Computed properties of Rh2AlB2 (I4/mmm)

This crystal was derived from Rh2GaB2 (I4/mmm) by replacing Ga by Al.

Structure relaxed by r2SCAN in a DFT program. Relaxed separately: PBEsol.

Computing times, on virtual CPUs of a shared AMD EPYC server
Method | k-points | One run
r2SCAN | 13×13×13 | 42 s on 1 CPU
PBEsol | 13×13×13 | 29 s on 1 CPU
r2SCAN+D3(BJ)-ATM | 13×13×13 | 23 s on 1 CPU
PBEsol+DMFT (w2dynamics) | 16×16×16 | not given
One run is the wall time to compute the 5-atom cell from scratch, at fixed geometry with those k-points, plus any analysis of its bands, orbitals and charges, which differs between methods. DMFT's k-points and times are for primitive cells, which can have fewer atoms, and one run covers its bands and all the iterations of its loop.

The plasma energy is the unscreened one, from the bands' slopes on the Fermi surface, which was sampled on a fine grid of its own, and not on the k-mesh. It is not the plasmon's energy, which is shifted by transitions between bands. Among metals that have been measured, Drude fits to optical data mostly come within 10% of such values for simple and noble metals. They are up to about 40% lower for transition metals and their compounds, and lower still for strongly correlated ones. The mean over directions is a root mean square, and can be far from the value in any one direction: here the values in the basal plane and along c differ by a factor of up to 1.7. The resistivity is only the part that phonons cause in a perfect, ordered crystal, by the Boltzmann equation with harmonic phonons and no thermal expansion. In tests, half of 74 compounds measured 1.1 to 2 times r2SCAN's value, or 1.2 to 2.1 times PBEsol's, in part from their defects. A quarter measured more, carbides often several times as much, and a few about a third less than was computed. The mean over directions is the inverse of the mean conductivity, and is near a polycrystal's value.

The crystal is tetragonal (I4/mmm). Its primitive cell in JSON:
{"lattice_angstrom": [[0.0, -2.9855, 0.0], [-2.9855, 0.0, 0.0], [1.4928, -1.4928, -6.1582]], "species": ["B", "B", "Al", "Rh", "Rh"], "fractional": [[0.75, 0.75, 0.5], [0.25, 0.25, 0.5], [0.0, 0.0, 0.0], [0.3765, 0.6235, 0.247], [0.6235, 0.3765, 0.753]]}

Formation energy (eV/atom): r2SCAN gives −0.477, PBEsol gives −0.482
Volume per atom (Å³): r2SCAN gives 10.98, PBEsol gives 10.86
Resistivity from phonons at 300 K (mean over directions), in μΩ cm: r2SCAN gives 36.5, PBEsol gives 35.7
Drude plasma energy (mean over directions), in eV: r2SCAN gives 4.21, PBEsol gives 4.31

It has no band gap in r2SCAN, and the states at the Fermi level are mainly Rh d. Dynamical mean-field theory (PBEsol+DMFT in w2dynamics; U = 4.5 eV and J = 0.67 eV on Rh d) describes the paramagnet at 600 K. Such results depend on U and J. The paramagnet is a Fermi liquid. It has a mass enhancement of 1.1 and no large unscreened d moment.

At 0 K, r2SCAN finds no imaginary vibration in a supercell of 320 atoms.